Relaxed structures: Sn2InSbTe5

Sheets with different numbers of (001) layers were taken from layered Sn2InSbTe5, stacked as in the bulk. Indices refer to the conventional cell of the ordered crystal (P21). Each sheet stands free in vacuum, and its atoms and in-plane lattice relaxed.

A sheet of Sn2InSbTe5 (P21), 2 layers, relaxed in r2SCAN+rVV10:
36
Lattice="4.3227 0 0 0 14.2029 0 0 0 37.34" pbc="T T F"
Te 2.241 8.961 6.997
Sn 0.08 11.017 7.031
Te 0.081 6.7 9.508
Sb 2.242 8.817 9.836
Te 0.081 11.084 9.894
Sn 2.246 12.826 12.144
In 0.083 6.688 12.286
Te 2.244 8.186 13.342
Te 0.085 11.431 13.644
Te 0.084 4.448 13.909
Te 2.247 1.073 14.223
In 0.086 13.77 15.2
Sn 2.245 5.9 15.418
Te 0.087 8.577 16.684
Sn 2.248 10.768 16.855
Te 0.088 3.353 17.574
Sb 2.249 1.276 17.836
Te 0.087 13.131 17.895
Te 2.249 6.03 19.445
Sb 0.088 8.377 19.504
Te 2.249 10.454 19.766
Sn 0.089 3.666 20.485
Te 2.25 1.476 20.656
Sn 0.092 13.001 21.922
In 2.251 6.668 22.14
Te 0.09 8.174 23.117
Te 2.253 11.55 23.431
Te 2.252 4.329 23.696
Te 0.093 1.084 23.998
In 2.254 13.79 25.054
Sn 0.09 5.724 25.196
Te 2.256 3.983 27.446
Sb 0.094 1.716 27.504
Te 2.256 13.802 27.832
Te 0.096 1.86 30.343
Sn 2.257 3.915 30.309

A sheet of Sn2InSbTe5 (P21), 2 layers, relaxed in rVV10:
36
Lattice="4.4145 0 0 0 14.2112 0 0 0 37.34" pbc="T T F"
Te 2.287 8.989 6.839
Sn 0.08 11.077 6.886
Te 0.081 6.684 9.401
Sb 2.288 8.815 9.742
Te 0.081 11.151 9.813
Sn 2.292 12.771 12.026
In 0.083 6.643 12.246
Te 2.29 8.201 13.276
Te 0.084 11.371 13.59
Te 0.084 4.382 13.923
Te 2.294 1.159 14.111
In 0.087 13.822 15.075
Sn 2.291 5.871 15.466
Te 0.088 8.52 16.658
Sn 2.295 10.753 16.753
Te 0.09 3.432 17.59
Sb 2.296 1.306 17.789
Te 0.089 13.144 17.829
Te 2.297 6.039 19.511
Sb 0.09 8.412 19.551
Te 2.296 10.538 19.75
Sn 0.092 3.647 20.587
Te 2.299 1.414 20.682
Sn 0.096 12.977 21.874
In 2.3 6.717 22.265
Te 0.093 8.265 23.229
Te 2.302 11.488 23.417
Te 2.302 4.266 23.75
Te 0.096 1.095 24.064
In 2.304 13.748 25.094
Sn 0.095 5.665 25.314
Te 2.306 4.046 27.527
Sb 0.098 1.709 27.598
Te 2.306 13.789 27.939
Te 0.099 1.884 30.501
Sn 2.307 3.972 30.454
